Relaxed structures: ScInN2

Biaxial strain was applied to ScInN2 in the (0001) plane. Positive strain is tensile. Indices refer to the conventional cell of the ordered crystal (R-3m). On the cubic axes of the simpler crystal in which In and Sc aren't told apart, (0001) is of the type {111}. The atoms and the rest of the lattice relaxed, so that the only stress is the imposed one.

ScInN2 (R-3m), relaxed in PBE (VASP):
{"group": "R-3m", "cell": {"a": 3.272, "c": 31.787}, "sites": [["In", "6c", 0, 0, 0.1234], ["N", "3a", 0, 0, 0], ["N", "3b", 0, 0, 0.5], ["N", "6c", 0, 0, 0.2534], ["Sc", "6c", 0, 0, 0.3742]]}

ScInN2 (R-3m), relaxed in PBEsol (SIESTA):
{"group": "R-3m", "cell": {"a": 3.244, "c": 31.488}, "sites": [["In", "6c", 0, 0, 0.3767], ["N", "3a", 0, 0, 0], ["N", "3b", 0, 0, 0.5], ["N", "6c", 0, 0, 0.2463], ["Sc", "6c", 0, 0, 0.1259]]}

ScInN2 (R-3m), -0.5% biaxial strain in the (0001) plane, relaxed in PBE (VASP):
{"group": "R-3m", "cell": {"a": 3.256, "c": 31.866}, "sites": [["In", "6c", 0, 0, 0.3766], ["N", "3a", 0, 0, 0], ["N", "3b", 0, 0, 0.5], ["N", "6c", 0, 0, 0.2466], ["Sc", "6c", 0, 0, 0.1259]]}

ScInN2 (R-3m), -0.5% biaxial strain in the (0001) plane, relaxed in PBEsol (SIESTA):
{"group": "R-3m", "cell": {"a": 3.227, "c": 31.571}, "sites": [["In", "6c", 0, 0, 0.3767], ["N", "3a", 0, 0, 0], ["N", "3b", 0, 0, 0.5], ["N", "6c", 0, 0, 0.2463], ["Sc", "6c", 0, 0, 0.1259]]}

ScInN2 (R-3m), +0.5% biaxial strain in the (0001) plane, relaxed in PBE (VASP):
{"group": "R-3m", "cell": {"a": 3.288, "c": 31.708}, "sites": [["In", "6c", 0, 0, 0.3766], ["N", "3a", 0, 0, 0], ["N", "3b", 0, 0, 0.5], ["N", "6c", 0, 0, 0.2466], ["Sc", "6c", 0, 0, 0.1258]]}

ScInN2 (R-3m), +0.5% biaxial strain in the (0001) plane, relaxed in PBEsol (SIESTA):
{"group": "R-3m", "cell": {"a": 3.26, "c": 31.406}, "sites": [["In", "6c", 0, 0, 0.1233], ["N", "3a", 0, 0, 0], ["N", "3b", 0, 0, 0.5], ["N", "6c", 0, 0, 0.2537], ["Sc", "6c", 0, 0, 0.3741]]}

ScInN2 (R-3m), +1% biaxial strain in the (0001) plane, relaxed in PBE (VASP):
{"group": "R-3m", "cell": {"a": 3.305, "c": 31.63}, "sites": [["In", "6c", 0, 0, 0.1234], ["N", "3a", 0, 0, 0], ["N", "3b", 0, 0, 0.5], ["N", "6c", 0, 0, 0.2535], ["Sc", "6c", 0, 0, 0.3742]]}

ScInN2 (R-3m), +1% biaxial strain in the (0001) plane, relaxed in PBEsol (SIESTA):
{"group": "R-3m", "cell": {"a": 3.276, "c": 31.325}, "sites": [["In", "6c", 0, 0, 0.1233], ["N", "3a", 0, 0, 0], ["N", "3b", 0, 0, 0.5], ["N", "6c", 0, 0, 0.2538], ["Sc", "6c", 0, 0, 0.3741]]}

ScInN2 (R-3m), +1% biaxial strain in the (0001) plane, other dimensions held, relaxed in PBE (VASP):
{"group": "R-3m", "cell": {"a": 3.305, "c": 31.787}, "sites": [["In", "6c", 0, 0, 0.1234], ["N", "3a", 0, 0, 0], ["N", "3b", 0, 0, 0.5], ["N", "6c", 0, 0, 0.2535], ["Sc", "6c", 0, 0, 0.3742]]}

ScInN2 (R-3m), +1% biaxial strain in the (0001) plane, other dimensions held, relaxed in PBEsol (SIESTA):
{"group": "R-3m", "cell": {"a": 3.276, "c": 31.489}, "sites": [["In", "6c", 0, 0, 0.1233], ["N", "3a", 0, 0, 0], ["N", "3b", 0, 0, 0.5], ["N", "6c", 0, 0, 0.2538], ["Sc", "6c", 0, 0, 0.3741]]}
